Relaxed structures: InAl5P6

In InAl5P6, every P atom was replaced by N, As or Sb. Each began in the structure of InAl5P6, and the atoms and the lattice relaxed within its symmetry.

InAl5N6 (Cm), relaxed in PBE (VASP):
{"group": "Cm", "cell": {"a": 16.698, "b": 3.188, "c": 5.156, "beta": 90.24}, "sites": [["Al", "2a", 0.0589, 0.5, 0.9977], ["Al", "2a", 0.1159, 0, 0.4958], ["Al", "2a", 0.222, 0, 0.9959], ["Al", "2a", 0.2729, 0.5, 0.4959], ["Al", "2a", 0.3854, 0.5, 0.002], ["In", "2a", 0.4461, 0, 0.4986], ["N", "2a", 0.0678, 0.5, 0.3679], ["N", "2a", 0.1118, 0, 0.8713], ["N", "2a", 0.222, 0, 0.3724], ["N", "2a", 0.2761, 0.5, 0.8718], ["N", "2a", 0.3757, 0.5, 0.362], ["N", "2a", 0.4454, 0, 0.9186]]}

InAl5As6 (Cm), relaxed in PBE (VASP):
{"group": "Cm", "cell": {"a": 21.285, "b": 4.095, "c": 6.73, "beta": 90.03}, "sites": [["Al", "2a", 0.1129, 0, 0.9996], ["Al", "2a", 0.2251, 0, 0.4997], ["Al", "2a", 0.2781, 0.5, 0.0016], ["Al", "2a", 0.3863, 0.5, 0.5008], ["Al", "2a", 0.4425, 0, 0.9998], ["As", "2a", 0.055, 0.5, 0.103], ["As", "2a", 0.1181, 0, 0.6337], ["As", "2a", 0.2232, 0, 0.128], ["As", "2a", 0.2776, 0.5, 0.6284], ["As", "2a", 0.3886, 0.5, 0.1285], ["As", "2a", 0.4378, 0, 0.63], ["In", "2a", 0.0549, 0.5, 0.4969]]}

InAl5Sb6 (Cm), relaxed in PBE (VASP):
{"group": "Cm", "cell": {"a": 23.061, "b": 4.441, "c": 7.305, "beta": 90.01}, "sites": [["Al", "2a", 0.1126, 0, 0.9996], ["Al", "2a", 0.2247, 0, 0.4996], ["Al", "2a", 0.278, 0.5, 0.0011], ["Al", "2a", 0.3868, 0.5, 0.5003], ["Al", "2a", 0.4428, 0, 0.9997], ["In", "2a", 0.055, 0.5, 0.497], ["Sb", "2a", 0.0551, 0.5, 0.1073], ["Sb", "2a", 0.1167, 0, 0.6321], ["Sb", "2a", 0.2231, 0, 0.1277], ["Sb", "2a", 0.2776, 0.5, 0.6281], ["Sb", "2a", 0.3887, 0.5, 0.1281], ["Sb", "2a", 0.439, 0, 0.6293]]}

InAl5As6 (Cm), held on the lattice of InAl5P6, relaxed in PBE (VASP):
{"group": "Cm", "cell": {"a": 20.463, "b": 3.935, "c": 6.462, "beta": 90.04}, "sites": [["Al", "2a", 0.1132, 0, 0.0013], ["Al", "2a", 0.2255, 0, 0.4986], ["Al", "2a", 0.2783, 0.5, 0.0015], ["Al", "2a", 0.3862, 0.5, 0.5002], ["Al", "2a", 0.4423, 0, 0.0007], ["As", "2a", 0.0548, 0.5, 0.1008], ["As", "2a", 0.1184, 0, 0.634], ["As", "2a", 0.2236, 0, 0.1278], ["As", "2a", 0.2774, 0.5, 0.6294], ["As", "2a", 0.3888, 0.5, 0.1291], ["As", "2a", 0.4373, 0, 0.631], ["In", "2a", 0.0542, 0.5, 0.4956]]}
